Relaxed structures: GaP

Biaxial strain was applied to GaP in the (11-20) plane. Positive strain is tensile. The atoms and the rest of the lattice relaxed, so that the only stress is the imposed one.

GaP (P63mc), +1.5% biaxial strain in the (11-20) plane, relaxed in PBEsol (VASP):
{"group": "Cmc2_1", "cell": {"a": 3.802, "b": 6.734, "c": 6.41}, "sites": [["Ga", "4a", 0, 0.3333, 0.4993], ["P", "4a", 0, 0.3356, 0.1267]]}

GaP (P63mc), +3% biaxial strain in the (11-20) plane, relaxed in PBEsol (VASP):
{"group": "Cmc2_1", "cell": {"a": 3.777, "b": 6.834, "c": 6.505}, "sites": [["Ga", "4a", 0, 0.3331, 0.4988], ["P", "4a", 0, 0.3376, 0.1272]]}

GaP (P63mc), +4.5% biaxial strain in the (11-20) plane, relaxed in PBEsol (VASP):
{"group": "Cmc2_1", "cell": {"a": 3.757, "b": 6.933, "c": 6.6}, "sites": [["Ga", "4a", 0, 0.333, 0.4986], ["P", "4a", 0, 0.3391, 0.1274]]}

GaP (P63mc), +4.5% biaxial strain in the (11-20) plane, other dimensions held, relaxed in PBEsol (VASP):
{"group": "Cmc2_1", "cell": {"a": 3.831, "b": 6.933, "c": 6.6}, "sites": [["Ga", "4a", 0, 0.3329, 0.4992], ["P", "4a", 0, 0.3373, 0.1268]]}
